Crystal record: ZrAgInAl (Pmmm)

This crystal was built from ZrZnInAl (Pmmm) by replacing Zn by Ag.

We optimised the atoms and lattice with plane-wave r2SCAN in our DFT code, keeping the symmetry. For comparison we relaxed it with the hybrid HSE06 (our DFT code).

Computing times, on virtual CPUs of a shared AMD EPYC server
Method | k-points | One run
r2SCAN (our DFT code) | 9×9×9 | 41 s on 1 CPU
r2SCAN+SOC (our DFT code) | 9×9×9 | 90 s on 1 CPU
MS-B86bl (VASP) | 9×9×9 | not given
HSE12s (our DFT code) | 7×7×7 | 62 s on 2 CPUs
HSE06 (our DFT code) | 7×7×7 | 54 s on 2 CPUs
One run is the wall time to compute the 4-atom cell from scratch, at fixed geometry with those k-points, plus any analysis of its bands, orbitals and charges, which differs between methods.

The plasma energy is the unscreened one, from the bands' slopes on the Fermi surface, which was sampled on a fine grid of its own, and not on the k-mesh. It is not the plasmon's energy, which is shifted by transitions between bands. Among metals that have been measured, Drude fits to optical data mostly come within 10% of such values for simple and noble metals. They are up to about 40% lower for transition metals and their compounds, and lower still for strongly correlated ones. The mean over directions is a root mean square. The resistivity is only the part that phonons cause in a perfect, ordered crystal, by the Boltzmann equation with harmonic phonons and no thermal expansion. In tests, half of 74 compounds measured 1.1 to 2 times r2SCAN's value, or 1.2 to 2.1 times PBEsol's, in part from their defects. A quarter measured more, carbides often several times as much, and a few about a third less than was computed. The mean over directions is the inverse of the mean conductivity, and is near a polycrystal's value. HSE06 tends to make a metal's bands too wide and its moments too large, so a GGA is often nearer to measurement.

data_ZrAgInAl
_symmetry_space_group_name_H-M 'Pmmm'
_symmetry_Int_Tables_number 47
_cell_length_a 4.122
_cell_length_b 4.228
_cell_length_c 4.411
_cell_angle_alpha 90
_cell_angle_beta 90
_cell_angle_gamma 90
loop_
_atom_site_label
_atom_site_fract_x
_atom_site_fract_y
_atom_site_fract_z
Al1 0.5 0.5 0
Ag1 0 0.5 0.5
Zr1 0 0 0
In1 0.5 0 0.5

Formation energy (eV/atom): r2SCAN gives −0.333, HSE06 gives −0.334
Volume per atom (Å³): r2SCAN gives 19.22, HSE06 gives 19.30
Resistivity from phonons at 300 K (mean over directions), in μΩ cm: r2SCAN gives 13.4
Drude plasma energy (mean over directions), in eV: r2SCAN gives 4.60

It has no band gap in r2SCAN, and the states at the Fermi level are mainly Zr d. It has none in HSE12s or HSE06 either.

At 0 K, r2SCAN finds no imaginary vibration in a supercell of 108 atoms.